Trigonal SrBi2Ga2O7 from first principles

This crystal was built from SrBi2Al2O7 (R32) by replacing Al by Ga.

How was it computed?
r2SCAN: meta-GGA DFT (our DFT code), gave the structure
HSE06: hybrid DFT (our DFT code), at the r2SCAN geometry
PBEsol: plane-wave DFT (our DFT code), relaxed for itself

Computing times, on virtual CPUs of a shared AMD EPYC server
Method | k-points | One run
r2SCAN (our DFT code) | 5×5×5 | 65 s on 1 CPU
PBEsol (our DFT code) | 5×5×5 | 41 s on 1 CPU
r2SCAN (our DFT code, second run) | 5×5×5 | 31 s on 1 CPU
HSE06 (our DFT code) | 3×3×3 | 73 s on 1 CPU
DD-r2SCANH (our DFT code) | 3×3×3 | 1.8 min on 1 CPU
HSE06+BSE (VASP) | 5×5×5 | not given
One run is the wall time to compute the 12-atom cell from scratch, at fixed geometry with those k-points, plus any analysis of its bands, orbitals and charges, which differs between methods. One run of DD-r2SCANH (our DFT code) leaves out the run for its permittivity. The time of a method with +BSE in its name includes its semilocal bands and screening, but not the run whose gap it borrows.

A machine-learned potential finds that this structure, once disturbed, distorts and gains at least 10 meV per atom. Spin-orbit coupling is left out of the properties listed below, though the crystal holds Bi.

What does the calculation predict?
Property | r2SCAN | HSE06 | PBEsol
Band gap (eV) | 3.70 | 4.44 | 3.17
Formation energy (eV/atom) | −1.913 | n/a | −1.783
Volume per atom (Å³) | 17.32 | n/a | 17.19
Harmonic-mean electron mass (m_e) | 0.902 | n/a | 0.914

In r2SCAN the gap is indirect; the valence edge is mainly O p; the conduction edge is mainly Bi p and O p. The hybrid DD-r2SCANH in our DFT code disagrees on the band gap, giving 5.64 eV. MS-PBEl in the program VASP has no result, as its relaxation didn't settle in 14 steps. Excitons were added by the Bethe-Salpeter equation (HSE06+BSE, in VASP), on PBEsol bands moved rigidly to the gap of HSE06. In tests, such excitons' binding energies lay up to 35% above those of published calculations. The ions are held still. In a polar crystal their screening weakens the real binding, at times severalfold if it is well under 1 eV. The equation's k-mesh and limited bands can put its refractive index 5% off, or 10% near the absorption edge. HSE06's gap is often 1 to 3 eV too narrow in a wide-gap crystal, and about 1 eV in a thin film, which puts the excitons too low by as much, and an index up to 15% too high. In HSE06+BSE, the lowest direct exciton's binding energy is 0.74 eV, the lowest bright exciton's energy is 3.76 eV and the mean refractive index at 589 nm is 2.11. The binding energy counts from the smallest direct gap, and that exciton is bright.

What is known of its stability?
At 0 K, r2SCAN finds it unstable, with imaginary vibration at the zone centre (down to 56i cm⁻¹).

Where are the atoms?
The crystal is trigonal (R32). Its primitive cell in fractional coordinates:
a, b, c = 5.493, 5.493, 8.564 Å; α, β, γ = 108.7°, 108.7°, 60°
O 0.5 0.5 0.5
O 0.0651 0.4333 0.2001
O 0.7017 0.0651 0.2001
O 0.4333 0.7017 0.2001
O 0.2983 0.5667 0.7999
O 0.5667 0.9349 0.7999
O 0.9349 0.2983 0.7999
Ga 0.4235 0.4235 0.2704
Ga 0.5765 0.5765 0.7296
Sr 0 0 0
Bi 0.2192 0.2192 0.6576
Bi 0.7808 0.7808 0.3424